Tetragonal HgZnSTe from first principles

The starting structure is that of ZnS (F-43m), with 1/2 of the Zn replaced by Hg and 1/2 of the S replaced by Te in one ordered arrangement.

The geometry is from PBE (our DFT code, 420 eV cutoff) under symmetry constraints. Single-point runs followed with the hybrid HSE06 (our DFT code). Values from the machine-learned potential MACE-MPA-0 and r2SCAN (our DFT code) follow a separate relaxation.

Computing times, on virtual CPUs of a shared Intel Xeon (Granite Rapids) server
Method | k-points | One run
PBE (our DFT code) | 9×9×3 | 3.1 min on 1 CPU
r2SCAN (our DFT code) | 9×9×3 | 62 s on 1 CPU
HSE06 (our DFT code) | 5×5×2 | 3.1 min on 2 CPUs
MACE-MPA-0 | n/a | under 1 s on 1 CPU
One run is the wall time to compute the 8-atom cell from scratch, at fixed geometry with those k-points, plus any analysis of its bands, orbitals and charges, which differs between methods.

Spin-orbit coupling is left out of the properties listed below, though the crystal holds Hg and Te. The formation energy's elemental references include the S8 molecule.

The crystal is tetragonal (P-4m2). Its primitive cell in extended XYZ format, in Å:
8
Lattice="4.2721 0 0 0 4.2721 0 0 0 12.248" pbc="T T T"
S 2.136 2.136 2.757
S 2.136 2.136 9.491
Zn 2.136 0 10.684
Zn 0 2.136 1.564
Te 0 0 6.124
Te 0 0 0
Hg 2.136 0 4.275
Hg 0 2.136 7.973

Zn has 2 S at 2.45 and 2 Te at 2.65 Å; Hg has 2 S at 2.62 and 2 Te at 2.82 Å.

Band gap (eV): PBE gives 0.00, HSE06 gives 0.65, r2SCAN gives 0.29
Formation energy (eV/atom): PBE gives −0.340, MACE-MPA-0 gives −0.353, r2SCAN gives −0.433
Volume per atom (Å³): PBE gives 27.94, MACE-MPA-0 gives 28.15, r2SCAN gives 27.03
Bulk modulus (GPa): PBE gives 46, MACE-MPA-0 gives 44
Shear modulus (GPa): PBE gives 14, MACE-MPA-0 gives 13
Debye temperature from elasticity (K): PBE gives 166, MACE-MPA-0 gives 158

It has no band gap in PBE. The force field Stillinger-Weber disagrees on the bulk modulus, giving 67 GPa.

At 0 K, PBE finds no imaginary vibration at the zone centre, though local-orbital PBE+D3(BJ) in the program CP2K finds it unstable, with imaginary vibration at the zone centre (down to 157i cm⁻¹).